Relaxed structures: VWMoRu

Films of VWMoRu with (110) faces were cut to different thicknesses. Each has the bulk's composition, and bare surfaces. The in-plane lattice was held at the bulk's, and all atoms relaxed.

VWMoRu (F-43m), relaxed in r2SCAN+SOC:
{"group": "F-43m", "cell": {"a": 6.157}, "sites": [["Mo", "4c", 0.25, 0.25, 0.25], ["Ru", "4d", 0.25, 0.25, 0.75], ["V", "4a", 0, 0, 0], ["W", "4b", 0, 0, 0.5]]}

The (110) surface of VWMoRu (F-43m), 4.3 Å film, relaxed in r2SCAN:
8
Lattice="6.1563 0 0 0 4.3532 0 0 0 15.1652" pbc="T T F"
Mo 4.622 0 6.514
Ru 1.542 0 6.594
W 0.035 2.177 6.616
V 3.035 2.177 6.697
W 3.113 0 8.549
V 6.114 0 8.468
Ru 4.62 2.177 8.571
Mo 1.544 2.177 8.652

The (110) surface of VWMoRu (F-43m), 4.3 Å film, relaxed in PBEsol:
8
Lattice="6.1226 0 0 0 4.3293 0 0 0 15.1652" pbc="T T F"
Mo 4.595 0 6.525
Ru 1.532 0 6.59
W 0.035 2.165 6.613
V 3.021 2.165 6.701
V 6.082 0 8.464
W 3.097 0 8.552
Mo 1.534 2.165 8.64
Ru 4.594 2.165 8.575

The (110) surface of VWMoRu (F-43m), 4.3 Å film, relaxed in r2SCAN+SOC:
8
Lattice="6.1577 0 0 0 4.3541 0 0 0 15.1652" pbc="T T F"
Mo 4.626 0 6.514
Ru 1.541 0 6.596
W 0.034 2.177 6.613
V 3.035 2.177 6.696
V 6.114 0 8.469
W 3.113 0 8.552
Ru 4.62 2.177 8.569
Mo 1.547 2.177 8.651

The (110) surface of VWMoRu (F-43m), 6.5 Å film, relaxed in r2SCAN:
12
Lattice="6.1563 0 0 0 4.3532 0 0 0 17.3304" pbc="T T F"
Mo 4.634 0 6.543
V 3.063 2.177 6.549
Ru 1.541 0 6.619
W 0.018 2.177 6.556
W 3.094 0 8.665
V 6.095 0 8.665
Mo 1.539 2.177 8.665
Ru 4.62 2.177 8.665
Ru 1.541 0 10.712
Mo 4.634 0 10.788
W 0.018 2.177 10.774
V 3.063 2.177 10.782

The (110) surface of VWMoRu (F-43m), 6.5 Å film, relaxed in PBEsol:
12
Lattice="6.1226 0 0 0 4.3293 0 0 0 17.3304" pbc="T T F"
Ru 1.531 0 6.627
Mo 4.607 0 6.553
W 0.016 2.165 6.564
V 3.055 2.165 6.566
W 3.078 0 8.665
V 6.055 0 8.665
Mo 1.529 2.165 8.665
Ru 4.592 2.165 8.665
Ru 1.531 0 10.703
Mo 4.607 0 10.778
W 0.016 2.165 10.766
V 3.055 2.165 10.764

The (110) surface of VWMoRu (F-43m), 6.5 Å film, relaxed in r2SCAN+SOC:
12
Lattice="6.1577 0 0 0 4.3541 0 0 0 17.3304" pbc="T T F"
Mo 4.633 0 6.543
Ru 1.539 0 6.619
W 0.019 2.177 6.553
V 3.065 2.177 6.551
W 3.096 0 8.665
V 6.098 0 8.665
Mo 1.54 2.177 8.665
Ru 4.62 2.177 8.665
Ru 1.539 0 10.711
Mo 4.633 0 10.788
W 0.019 2.177 10.777
V 3.065 2.177 10.78

The (110) surface of VWMoRu (F-43m), 8.7 Å film, relaxed in r2SCAN:
16
Lattice="6.1563 0 0 0 4.3532 0 0 0 19.4956" pbc="T T F"
Mo 4.62 0 6.535
W 0.02 2.177 6.534
Ru 1.524 0 6.613
V 3.087 2.177 6.554
W 3.089 0 8.634
V 6.137 0 8.588
Mo 1.533 2.177 8.673
Ru 4.614 2.177 8.654
Ru 1.536 0 10.842
Mo 4.611 0 10.822
W 0.011 2.177 10.862
V 3.059 2.177 10.907
V 0.009 0 12.941
Ru 4.602 2.177 12.882
W 3.098 0 12.962
Mo 1.542 2.177 12.96

The (110) surface of VWMoRu (F-43m), 8.7 Å film, relaxed in PBEsol:
16
Lattice="6.1226 0 0 0 4.3293 0 0 0 19.4956" pbc="T T F"
Mo 4.596 0 6.55
Ru 1.517 0 6.624
W 0.017 2.165 6.551
V 3.071 2.165 6.575
W 3.073 0 8.641
V 6.102 0 8.598
Mo 1.525 2.165 8.678
Ru 4.59 2.165 8.667
Ru 1.528 0 10.828
Mo 4.587 0 10.818
W 0.012 2.165 10.855
V 3.04 2.165 10.897
V 0.01 0 12.921
W 3.078 0 12.945
Mo 1.535 2.165 12.946
Ru 4.578 2.165 12.872

The (110) surface of VWMoRu (F-43m), 8.7 Å film, relaxed in r2SCAN+SOC:
16
Lattice="6.1577 0 0 0 4.3541 0 0 0 19.4956" pbc="T T F"
Mo 4.622 0 6.535
W 0.022 2.177 6.534
Ru 1.524 0 6.614
V 3.085 2.177 6.557
W 3.09 0 8.634
V 6.137 0 8.588
Mo 1.535 2.177 8.674
Ru 4.616 2.177 8.655
Ru 1.537 0 10.841
Mo 4.614 0 10.822
W 0.011 2.177 10.861
V 3.058 2.177 10.907
V 0.006 0 12.939
Ru 4.603 2.177 12.882
W 3.101 0 12.962
Mo 1.543 2.177 12.96

The (110) surface of VWMoRu (F-43m), 10.8 Å film, relaxed in r2SCAN:
20
Lattice="6.1563 0 0 0 4.3532 0 0 0 21.6607" pbc="T T F"
Mo 4.63 0 6.547
W 0.028 2.177 6.507
V 3.094 2.177 6.536
Ru 1.53 0 6.619
W 3.079 0 8.629
V 6.116 0 8.568
Mo 1.527 2.177 8.661
Ru 4.614 2.177 8.66
Ru 1.529 0 10.83
Mo 4.618 0 10.83
W 0.003 2.177 10.83
V 3.099 2.177 10.83
W 3.079 0 13.031
Mo 1.527 2.177 13
Ru 4.614 2.177 13.001
V 6.116 0 13.092
Ru 1.53 0 15.041
Mo 4.63 0 15.114
V 3.094 2.177 15.125
W 0.028 2.177 15.154

The (110) surface of VWMoRu (F-43m), 10.8 Å film, relaxed in PBEsol:
20
Lattice="6.1226 0 0 0 4.3293 0 0 0 21.6607" pbc="T T F"
W 0.024 2.165 6.53
Ru 1.523 0 6.634
Mo 4.605 0 6.565
V 3.077 2.165 6.566
W 3.062 0 8.645
V 6.082 0 8.58
Mo 1.518 2.165 8.672
Ru 4.59 2.165 8.677
Ru 1.52 0 10.83
Mo 4.594 0 10.83
W 0.004 2.165 10.83
V 3.085 2.165 10.83
W 3.062 0 13.016
Mo 1.518 2.165 12.989
Ru 4.59 2.165 12.984
V 6.082 0 13.081
Ru 1.523 0 15.027
Mo 4.605 0 15.096
W 0.024 2.165 15.131
V 3.077 2.165 15.095

The (110) surface of VWMoRu (F-43m), 10.8 Å film, relaxed in r2SCAN+SOC:
20
Lattice="6.1577 0 0 0 4.3541 0 0 0 21.6607" pbc="T T F"
Mo 4.631 0 6.547
W 0.028 2.177 6.509
V 3.093 2.177 6.539
Ru 1.529 0 6.62
W 3.081 0 8.63
V 6.12 0 8.572
Mo 1.529 2.177 8.662
Ru 4.614 2.177 8.659
Ru 1.53 0 10.83
Mo 4.619 0 10.83
W 0.003 2.177 10.83
V 3.097 2.177 10.83
W 3.081 0 13.031
Mo 1.529 2.177 12.999
Ru 4.614 2.177 13.001
V 6.12 0 13.089
Ru 1.529 0 15.041
Mo 4.631 0 15.114
V 3.093 2.177 15.122
W 0.028 2.177 15.152
